Relaxed structures: TaMoN2

One point defect at a time was put into TaMoN2: Mo vacancy (site 2 of 3); Ta vacancy (3-fold site); Ta vacancy (6-fold site). The perfect cell has 36 atoms. Its lattice was held, and the atoms relaxed.

A neutral Mo vacancy (site 2 of 3) in TaMoN2 (P3), 36-atom cell, relaxed in r2SCAN:
{"group": "R3", "cell": {"a": 8.954, "c": 17.28}, "sites": [["Mo", "3a", 0, 0, 0.1686], ["Mo", "3a", 0, 0, 0.8318], ["Mo", "9b", 0.0016, 0.3344, 0.6666], ["Mo", "9b", 0.007, 0.338, 0.1666], ["N", "9b", 0.0694, 0.2078, 0.414], ["N", "9b", 0.0707, 0.2079, 0.5855], ["N", "9b", 0.0742, 0.2022, 0.7501], ["N", "9b", 0.0752, 0.2032, 0.2497], ["N", "9b", 0.0754, 0.2022, 0.916], ["N", "9b", 0.0776, 0.2033, 0.0847], ["Ta", "3a", 0, 0, 0.0005], ["Ta", "3a", 0, 0, 0.3397], ["Ta", "3a", 0, 0, 0.66], ["Ta", "9b", 0.0002, 0.6622, 0.0835], ["Ta", "9b", 0.0017, 0.6707, 0.5831]]}

A neutral Mo vacancy (site 2 of 3) in TaMoN2 (P3), 36-atom cell, relaxed in PBEsol:
{"group": "R3", "cell": {"a": 8.904, "c": 17.176}, "sites": [["Mo", "3a", 0, 0, 0.1686], ["Mo", "3a", 0, 0, 0.8318], ["Mo", "9b", 0.0016, 0.3346, 0.6666], ["Mo", "9b", 0.0065, 0.3383, 0.1666], ["N", "9b", 0.068, 0.2069, 0.4145], ["N", "9b", 0.0692, 0.2071, 0.585], ["N", "9b", 0.0729, 0.2021, 0.7503], ["N", "9b", 0.0736, 0.2029, 0.2496], ["N", "9b", 0.0741, 0.2022, 0.9157], ["N", "9b", 0.076, 0.203, 0.0848], ["Ta", "3a", 0, 0, 0.0005], ["Ta", "3a", 0, 0, 0.3393], ["Ta", "3a", 0, 0, 0.6604], ["Ta", "9b", 0.0005, 0.6624, 0.0836], ["Ta", "9b", 0.0016, 0.6707, 0.583]]}

A neutral Ta vacancy (3-fold site) in TaMoN2 (P3), 36-atom cell, relaxed in r2SCAN:
{"group": "R3", "cell": {"a": 8.954, "c": 17.28}, "sites": [["Mo", "9b", 0.0002, 0.3396, 0.4992], ["Mo", "9b", 0.0013, 0.6635, 0.3339], ["Mo", "9b", 0.0023, 0.6625, 0.4982], ["N", "9b", 0.0712, 0.534, 0.0841], ["N", "9b", 0.073, 0.5349, 0.7504], ["N", "9b", 0.074, 0.5381, 0.4176], ["N", "9b", 0.0747, 0.5364, 0.9155], ["N", "9b", 0.0764, 0.5376, 0.25], ["N", "9b", 0.0766, 0.5384, 0.5831], ["Ta", "3a", 0, 0, 0.0819], ["Ta", "3a", 0, 0, 0.2503], ["Ta", "3a", 0, 0, 0.4179], ["Ta", "3a", 0, 0, 0.5799], ["Ta", "3a", 0, 0, 0.9201], ["Ta", "9b", 0.0017, 0.3307, 0.6679]]}

A neutral Ta vacancy (3-fold site) in TaMoN2 (P3), 36-atom cell, relaxed in PBEsol:
{"group": "R3", "cell": {"a": 8.904, "c": 17.176}, "sites": [["Mo", "9b", 0.0001, 0.3394, 0.4992], ["Mo", "9b", 0.001, 0.6632, 0.334], ["Mo", "9b", 0.0021, 0.6631, 0.4984], ["N", "9b", 0.0699, 0.5339, 0.0842], ["N", "9b", 0.0715, 0.5348, 0.7506], ["N", "9b", 0.0731, 0.5361, 0.9155], ["N", "9b", 0.0736, 0.5381, 0.4177], ["N", "9b", 0.0747, 0.5373, 0.2496], ["N", "9b", 0.0748, 0.538, 0.5831], ["Ta", "3a", 0, 0, 0.0822], ["Ta", "3a", 0, 0, 0.2502], ["Ta", "3a", 0, 0, 0.4179], ["Ta", "3a", 0, 0, 0.5803], ["Ta", "3a", 0, 0, 0.9195], ["Ta", "9b", 0.0017, 0.3311, 0.6678]]}

A neutral Ta vacancy (6-fold site) in TaMoN2 (P3), 36-atom cell, relaxed in r2SCAN:
{"group": "R3", "cell": {"a": 8.954, "c": 17.28}, "sites": [["Mo", "3a", 0, 0, 0.1731], ["Mo", "3a", 0, 0, 0.4948], ["Mo", "3a", 0, 0, 0.8329], ["Mo", "9b", 0.001, 0.332, 0.8333], ["Mo", "9b", 0.0118, 0.3438, 0.9998], ["N", "9b", 0.0684, 0.2062, 0.4209], ["N", "9b", 0.0685, 0.2057, 0.246], ["N", "9b", 0.0741, 0.203, 0.5829], ["N", "9b", 0.076, 0.2023, 0.75], ["N", "9b", 0.0763, 0.2048, 0.0833], ["N", "9b", 0.078, 0.2038, 0.917], ["Ta", "3a", 0, 0, 0.0017], ["Ta", "3a", 0, 0, 0.6651], ["Ta", "9b", 0.0017, 0.6624, 0.9174], ["Ta", "9b", 0.0027, 0.6733, 0.4158]]}

A neutral Ta vacancy (6-fold site) in TaMoN2 (P3), 36-atom cell, relaxed in PBEsol:
{"group": "R3", "cell": {"a": 8.904, "c": 17.176}, "sites": [["Mo", "3a", 0, 0, 0.1731], ["Mo", "3a", 0, 0, 0.4946], ["Mo", "3a", 0, 0, 0.8329], ["Mo", "9b", 0.0011, 0.3322, 0.8333], ["Mo", "9b", 0.0115, 0.3438, 0.9998], ["N", "9b", 0.0666, 0.2045, 0.4203], ["N", "9b", 0.0669, 0.2042, 0.2466], ["N", "9b", 0.0728, 0.203, 0.5826], ["N", "9b", 0.0748, 0.2023, 0.7501], ["N", "9b", 0.0749, 0.2046, 0.0836], ["N", "9b", 0.0766, 0.2034, 0.9168], ["Ta", "3a", 0, 0, 0.0018], ["Ta", "3a", 0, 0, 0.665], ["Ta", "9b", 0.0018, 0.6626, 0.917], ["Ta", "9b", 0.0026, 0.6734, 0.4161]]}
